Relaxed structures: Mg2Ir3Zn6

Films of Mg2Ir3Zn6 were cut with (001) or (100) faces. Each has the bulk's composition, and bare surfaces. Indices refer to the conventional cell of the ordered crystal (C2/m). The in-plane lattice was held at the bulk's, and all atoms relaxed.

Mg2Ir3Zn6 (C2/m), relaxed in r2SCAN+SOC:
{"group": "C2/m", "cell": {"a": 8.873, "b": 3.722, "c": 9.707, "beta": 102.68}, "sites": [["Ir", "2a", 0, 0, 0], ["Ir", "4i", 0.0881, 0, 0.6434], ["Mg", "4i", 0.1852, 0, 0.2718], ["Zn", "4i", 0.0464, 0.5, 0.8242], ["Zn", "4i", 0.1304, 0.5, 0.4612], ["Zn", "4i", 0.2305, 0.5, 0.0859]]}

The (001) surface of Mg2Ir3Zn6 (C2/m), 9.5 Å film, relaxed in r2SCAN:
11
Lattice="4.8065 -0.0013 0 -1.4328 3.4248 0 0 0 21.7185" pbc="T T F"
Zn 2.762 1.156 6.254
Ir 2.61 3.104 7.734
Mg 0.26 2.121 7.766
Zn 2.738 1.145 9.276
Zn 0.412 0.172 9.995
Ir 1.392 2.594 10.859
Zn 3.804 1.591 11.723
Zn 1.478 0.618 12.443
Ir 0.173 2.084 13.984
Mg 2.523 3.068 13.952
Zn 1.453 0.608 15.465

The (001) surface of Mg2Ir3Zn6 (C2/m), 9.5 Å film, relaxed in PBEsol:
11
Lattice="4.7933 -0.001 0 -1.4286 3.4149 0 0 0 21.7185" pbc="T T F"
Zn 2.726 1.14 6.277
Ir 2.622 3.103 7.742
Mg 0.276 2.122 7.809
Zn 2.737 1.145 9.278
Zn 0.416 0.174 10.004
Ir 1.388 2.587 10.859
Zn 3.789 1.585 11.714
Zn 1.468 0.614 12.441
Mg 2.5 3.052 13.91
Ir 0.153 2.07 13.977
Zn 1.479 0.619 15.441

The (001) surface of Mg2Ir3Zn6 (C2/m), 9.5 Å film, relaxed in r2SCAN+SOC:
11
Lattice="4.8119 -0.0015 0 -1.4345 3.429 0 0 0 21.7185" pbc="T T F"
Zn 2.77 1.159 6.263
Ir 2.619 3.11 7.739
Mg 0.266 2.126 7.772
Zn 2.742 1.147 9.276
Zn 0.413 0.173 9.998
Ir 1.393 2.597 10.859
Zn 3.807 1.593 11.721
Zn 1.478 0.619 12.443
Mg 2.52 3.069 13.946
Ir 0.167 2.084 13.979
Zn 1.45 0.607 15.455

The (100) surface of Mg2Ir3Zn6 (C2/m), 8.6 Å film, relaxed in r2SCAN:
22
Lattice="3.7124 0 0 0 9.7382 0 0 0 21.2879" pbc="T T F"
Mg 1.856 6.448 6.82
Zn 0 8.464 6.761
Zn 0 4.408 7.49
Zn 0 0.957 7.897
Ir 1.856 2.683 7.986
Ir 1.856 8.873 8.436
Zn 0 6.973 8.898
Ir 1.856 5.123 9.247
Zn 0 3.203 9.728
Mg 1.856 1.244 10.105
Zn 0 9.138 10.517
Zn 1.856 7.392 10.771
Mg 0 5.548 11.183
Zn 1.856 3.589 11.56
Ir 0 1.669 12.041
Zn 1.856 9.557 12.389
Ir 0 7.658 12.852
Ir 0 4.109 13.302
Zn 1.856 5.835 13.391
Zn 1.856 2.384 13.798
Mg 0 0.344 14.468
Zn 1.856 8.066 14.527

The (100) surface of Mg2Ir3Zn6 (C2/m), 8.6 Å film, relaxed in PBEsol:
22
Lattice="3.7017 0 0 0 9.6903 0 0 0 21.2879" pbc="T T F"
Mg 1.851 6.409 6.81
Zn 0 8.424 6.765
Zn 0 4.38 7.484
Zn 0 0.949 7.918
Ir 1.851 2.674 7.995
Ir 1.851 8.821 8.451
Zn 0 6.938 8.895
Ir 1.851 5.101 9.232
Zn 0 3.188 9.735
Mg 1.851 1.237 10.114
Zn 0 9.093 10.514
Zn 1.851 7.356 10.774
Mg 0 5.522 11.174
Zn 1.851 3.57 11.553
Ir 0 1.658 12.056
Zn 1.851 9.511 12.393
Ir 0 7.628 12.837
Ir 0 4.085 13.292
Zn 1.851 5.81 13.37
Zn 1.851 2.379 13.804
Mg 0 0.35 14.478
Zn 1.851 8.025 14.523

The (100) surface of Mg2Ir3Zn6 (C2/m), 8.6 Å film, relaxed in r2SCAN+SOC:
22
Lattice="3.717 0 0 0 9.7194 0 0 0 21.2879" pbc="T T F"
Mg 1.858 6.435 6.809
Zn 0 8.45 6.756
Zn 0 4.406 7.477
Zn 0 0.959 7.895
Ir 1.858 2.689 7.984
Ir 1.858 8.855 8.43
Zn 0 6.958 8.891
Ir 1.858 5.107 9.24
Zn 0 3.195 9.729
Mg 1.858 1.239 10.107
Zn 0 9.119 10.518
Zn 1.858 7.379 10.77
Mg 0 5.54 11.181
Zn 1.858 3.584 11.558
Ir 0 1.672 12.048
Zn 1.858 9.54 12.397
Ir 0 7.643 12.858
Ir 0 4.09 13.304
Zn 1.858 5.82 13.393
Zn 1.858 2.373 13.811
Mg 0 0.344 14.479
Zn 1.858 8.049 14.532
